Relaxed structures: Sn3GeO8

One point defect at a time was put into Sn3GeO8: O vacancy (site 1 of 3); O vacancy (site 3 of 3); Sn vacancy (site 2 of 2). The perfect cell has 24 atoms. Its lattice was held, and the atoms relaxed.

Sn3GeO8 (Cmmm), relaxed in PBE (Quantum ESPRESSO):
{"group": "Cmmm", "cell": {"a": 6.677, "b": 6.706, "c": 6.313}, "sites": [["Ge", "2a", 0, 0, 0], ["O", "4g", 0.2077, 0.5, 0], ["O", "4h", 0.1923, 0.5, 0.5], ["O", "8n", 0, 0.187, 0.2335], ["Sn", "2d", 0, 0, 0.5], ["Sn", "4l", 0, 0.5, 0.2433]]}

A neutral O vacancy (site 1 of 3) in Sn3GeO8 (Cmmm), 24-atom cell, relaxed in PBE (Quantum ESPRESSO):
23
Lattice="0 6.677 0 -6.7059 0 0 3.3529 -3.3385 6.3126" pbc="T T T"
O -3.427 1.363 0.03
O -6.635 1.908 0.046
O -6.635 4.77 0.046
O -3.427 5.314 0.03
O -1.203 0 1.419
O -4.643 3.339 1.474
O -2.127 3.339 1.451
Sn -3.303 0 1.586
Sn -0.041 3.339 1.577
Sn 0.401 0 3.045
Sn -3.387 3.339 3.106
O -3.309 -1.295 3.198
O -3.309 1.295 3.198
O -0.096 2.052 3.175
O -0.096 4.625 3.175
Sn -3.202 0 4.822
O -1.135 0 4.801
Sn -0.145 3.339 4.781
O 1.968 3.339 4.752
O 1.378 0 4.948
O -2.225 3.339 4.856
Ge 3.103 3.339 6.167
Ge 0.008 0 6.278

A neutral O vacancy (site 3 of 3) in Sn3GeO8 (Cmmm), 24-atom cell, relaxed in PBE (Quantum ESPRESSO):
{"group": "Imm2", "cell": {"a": 6.706, "b": 12.625, "c": 6.677}, "sites": [["Ge", "4d", 0, 0.25, 0.0035], ["O", "2a", 0, 0, 0.3008], ["O", "2b", 0, 0.5, 0.3072], ["O", "2b", 0, 0.5, 0.6908], ["O", "4d", 0, 0.2463, 0.2953], ["O", "4d", 0, 0.2511, 0.71], ["O", "8e", 0.1865, 0.3675, 0.0053], ["O", "8e", 0.1876, 0.1336, 0.9937], ["Sn", "2a", 0, 0, 0.9862], ["Sn", "2b", 0, 0.5, 0.998], ["Sn", "4d", 0, 0.1243, 0.5075], ["Sn", "4d", 0, 0.3708, 0.498]]}

A neutral Sn vacancy (site 2 of 2) in Sn3GeO8 (Cmmm), 24-atom cell, spin-polarized, relaxed in PBE (Quantum ESPRESSO):
{"group": "Immm", "cell": {"a": 6.677, "b": 6.706, "c": 12.625}, "sites": [["Ge", "4i", 0, 0, 0.2528], ["O", "4e", 0.1865, 0.5, 0.5], ["O", "4f", 0.1924, 0.5, 0], ["O", "8l", 0, 0.1864, 0.3682], ["O", "8l", 0, 0.1897, 0.1466], ["O", "8m", 0.2067, 0.5, 0.2486], ["Sn", "2c", 0, 0, 0.5], ["Sn", "4j", 0, 0.5, 0.1257], ["Sn", "4j", 0, 0.5, 0.372]]}
